Monoclinic Mg2InRu3Co6C3 from first principles

This crystal was derived from MgRuCo2C (P4/mmm) by replacing 33.3% of the Mg by In in an ordered pattern.

How was it computed?
Structure relaxed by PBEsol in our DFT code. Also run on that structure: r2SCAN (VASP). Relaxed separately: the machine-learned potential PET-OMat-S.

Computing times, on virtual CPUs of a shared AMD EPYC server
Method | k-points | One run
PBEsol (our DFT code) | 7×7×5 | 2.2 min on 2 CPUs
r2SCAN (VASP) | 7×7×5 | not given
PET-OMat-S | n/a | under 1 s on 1 CPU
PBEsol+DMFT (w2dynamics) | 8×8×6 | not given
One run is the wall time to compute the 15-atom cell from scratch, at fixed geometry with those k-points, plus any analysis of its bands, orbitals and charges, which differs between methods. DMFT's k-points and times are for primitive cells, which can have fewer atoms, and one run covers its bands and all the iterations of its loop.

The formation energy's elemental references include diamond-cubic C. The spins were started parallel, and another order may lie lower.

What does the calculation predict?
Property | Method and value
Formation energy (eV/atom) | PBEsol gives −0.036, PET-OMat-S gives −0.035
Spin moment per atom (μB) | PBEsol gives 0.29, r2SCAN gives 0.35
Volume per atom (Å³) | PBEsol gives 11.45, PET-OMat-S gives 11.84
Bulk modulus (GPa) | PET-OMat-S gives 191

It has no band gap in PBEsol, and the states at the Fermi level are mainly Co d and Ru d. The hybrid HSE06 in our DFT code has no result, as its electronic state failed the program's own checks. The hybrid HISS in our DFT code has no result, as its electronic state failed the program's own checks. Dynamical mean-field theory (PBEsol+DMFT in w2dynamics; U = 7.3 eV and J = 0.88 eV on Co d; U = 4.7 eV and J = 0.62 eV on Ru d) describes the paramagnet at 600 K. Such results depend on U and J. The paramagnet is a Fermi liquid. It has a mass enhancement of 1.9 and no large unscreened d moment.

What is known of its stability?
At 0 K, PBEsol finds no imaginary vibration at the zone centre. Its PBEsol energy of mixing from MgRuCo2C and InRuCo2C in the P4/mmm structure is −5 meV/atom.

Where are the atoms?
Monoclinic, C2/m (No. 12), with a = 9.605 Å, b = 5.361 Å, c = 6.679 Å, β = 92.7°
C 4i (0.333, 0, 0.168), 2c (0, 0, 1/2)
In 2a (0, 0, 0)
Mg 4i (0.666, 0, 0.333)
Co 4e (1/4, 1/4, 0), 8j (0.083, 0.251, 0.665)
Ru 4i (0.168, 0, 0.336), 2b (0, 1/2, 0)